Crystal record: Y3Ge2 (P4/mbm)

The starting structure is a calculated one from the Alexandria database (agm002152178).

Method
The geometry is from r2SCAN (our DFT code, 500 eV cutoff) under symmetry constraints. Single-point runs followed with the hybrid HSE06 (our DFT code). Values from PBEsol (our DFT code) and the machine-learned potential SevenNet-l3i5 follow a separate relaxation.

Computing times, on virtual CPUs of a shared Intel Xeon server
Method | k-points | One run
r2SCAN (our DFT code) | 4×4×7 | 74 s on 1 CPU
r2SCAN (GPAW) | 4×4×7 | not given
PBEsol (our DFT code) | 4×4×7 | 41 s on 1 CPU
r2SCAN+D3(BJ) (our DFT code) | 4×4×7 | 52 s on 1 CPU
HSE06 (our DFT code) | 4×4×7 | 90 s on 4 CPUs
HISS (our DFT code) | 4×4×7 | 1.7 min on 4 CPUs
SevenNet-l3i5 | n/a | under 1 s on 1 CPU
One run is the wall time to compute the 10-atom cell from scratch, at fixed geometry with those k-points, plus any analysis of its bands, orbitals and charges, which differs between methods.

HSE06 tends to make a metal's bands too wide and its moments too large, so a GGA is often nearer to measurement. The density of states is a broadened average over interpolated bands, and can be 20% or more from the value at the Fermi level itself.

Structure
data_Y3Ge2
_symmetry_space_group_name_H-M 'P4/mbm'
_symmetry_Int_Tables_number 127
_cell_length_a 7.587
_cell_length_b 7.587
_cell_length_c 4.258
_cell_angle_alpha 90
_cell_angle_beta 90
_cell_angle_gamma 90
loop_
_atom_site_label
_atom_site_fract_x
_atom_site_fract_y
_atom_site_fract_z
Ge1 0.1254 0.3746 0
Y1 0 0 0
Y2 0.328 0.172 0.5

Properties
Property | r2SCAN | HSE06 | PBEsol | SevenNet-l3i5
Formation energy (eV/atom) | −0.907 | n/a | −0.863 | −0.847
Volume per atom (Å³) | 24.51 | n/a | 23.64 | 24.72
Bulk modulus (GPa) | n/a | n/a | 77 | 71
Density of states at E_F (states/eV per atom) | 0.81 | 0.68 | 0.86 | n/a
Highest phonon at Γ (cm⁻¹) | n/a | n/a | 194 | 192

It has no band gap in r2SCAN, and the states at the Fermi level are mainly Y d. It has none in HSE06 or HISS either.

Stability
At 0 K, PBEsol finds no imaginary vibration at the zone centre.